Relaxed structures: InAlSbAs

One point defect at a time was put into InAlSbAs: Al vacancy (next to 4 As); In vacancy (next to 4 Sb). The perfect cell has 36 atoms. Its lattice was held, and the atoms relaxed.

A neutral Al vacancy (next to 4 As) in InAlSbAs (P3m1), 36-atom cell, spin-polarized, relaxed in r2SCAN (VASP):
{"group": "P31m", "cell": {"a": 7.475, "c": 21.473}, "sites": [["Al", "2b", "1/3", "2/3", 0.6701], ["Al", "3c", 0, 0.3248, 0.8116], ["Al", "3c", 0, 0.3404, 0.5231], ["As", "1a", 0, 0, 0.1173], ["As", "1a", 0, 0, 0.7769], ["As", "2b", "1/3", "2/3", 0.1179], ["As", "2b", "1/3", "2/3", 0.7853], ["As", "3c", 0, 0.3718, 0.6351], ["In", "1a", 0, 0, 0.3527], ["In", "1a", 0, 0, 0.9946], ["In", "2b", "1/3", "2/3", 0.3457], ["In", "2b", "1/3", "2/3", 0.9945], ["In", "3c", 0, 0.3323, 0.1592], ["Sb", "1a", 0, 0, 0.4837], ["Sb", "2b", "1/3", "2/3", 0.4758], ["Sb", "3c", 0, 0.3283, 0.2915], ["Sb", "3c", 0, 0.3326, 0.9388]]}

A neutral Al vacancy (next to 4 As) in InAlSbAs (P3m1), 36-atom cell, spin-polarized, relaxed in PBEsol (VASP):
{"group": "P31m", "cell": {"a": 7.459, "c": 21.363}, "sites": [["Al", "2b", "1/3", "2/3", 0.6688], ["Al", "3c", 0, 0.3244, 0.8086], ["Al", "3c", 0, 0.3371, 0.5262], ["As", "1a", 0, 0, 0.1184], ["As", "1a", 0, 0, 0.7704], ["As", "2b", "1/3", "2/3", 0.1162], ["As", "2b", "1/3", "2/3", 0.7851], ["As", "3c", 0, 0.3524, 0.6397], ["In", "1a", 0, 0, 0.3513], ["In", "1a", 0, 0, 0.9956], ["In", "2b", "1/3", "2/3", 0.3479], ["In", "2b", "1/3", "2/3", 0.9921], ["In", "3c", 0, 0.3345, 0.1588], ["Sb", "1a", 0, 0, 0.4824], ["Sb", "2b", "1/3", "2/3", 0.4786], ["Sb", "3c", 0, 0.3293, 0.9369], ["Sb", "3c", 0, 0.3311, 0.2918]]}

A neutral In vacancy (next to 4 Sb) in InAlSbAs (P3m1), 36-atom cell, spin-polarized, relaxed in r2SCAN (VASP):
{"group": "P31m", "cell": {"a": 7.475, "c": 21.473}, "sites": [["Al", "1a", 0, 0, 0.6674], ["Al", "2b", "1/3", "2/3", 0.6667], ["Al", "3c", 0, 0.3198, 0.5172], ["Al", "3c", 0, 0.3351, 0.8162], ["As", "1a", 0, 0, 0.1139], ["As", "1a", 0, 0, 0.7842], ["As", "2b", "1/3", "2/3", 0.1244], ["As", "2b", "1/3", "2/3", 0.7828], ["As", "3c", 0, 0.3329, 0.6334], ["In", "1a", 0, 0, 0.993], ["In", "2b", "1/3", "2/3", 0.0019], ["In", "2b", "1/3", "2/3", 0.3383], ["In", "3c", 0, 0.3234, 0.1653], ["Sb", "1a", 0, 0, 0.4617], ["Sb", "2b", "1/3", "2/3", 0.4729], ["Sb", "3c", 0, 0.2507, 0.2962], ["Sb", "3c", 0, 0.3395, 0.9417]]}

A neutral In vacancy (next to 4 Sb) in InAlSbAs (P3m1), 36-atom cell, spin-polarized, relaxed in PBEsol (VASP):
{"group": "P31m", "cell": {"a": 7.459, "c": 21.363}, "sites": [["Al", "1a", 0, 0, 0.6675], ["Al", "2b", "1/3", "2/3", 0.6656], ["Al", "3c", 0, 0.3174, 0.516], ["Al", "3c", 0, 0.3357, 0.8161], ["As", "1a", 0, 0, 0.1138], ["As", "1a", 0, 0, 0.7849], ["As", "2b", "1/3", "2/3", 0.1262], ["As", "2b", "1/3", "2/3", 0.7825], ["As", "3c", 0, 0.3319, 0.633], ["In", "1a", 0, 0, 0.9921], ["In", "2b", "1/3", "2/3", 0.0032], ["In", "2b", "1/3", "2/3", 0.3376], ["In", "3c", 0, 0.3217, 0.1664], ["Sb", "1a", 0, 0, 0.4571], ["Sb", "2b", "1/3", "2/3", 0.4723], ["Sb", "3c", 0, 0.2476, 0.2976], ["Sb", "3c", 0, 0.3413, 0.9423]]}
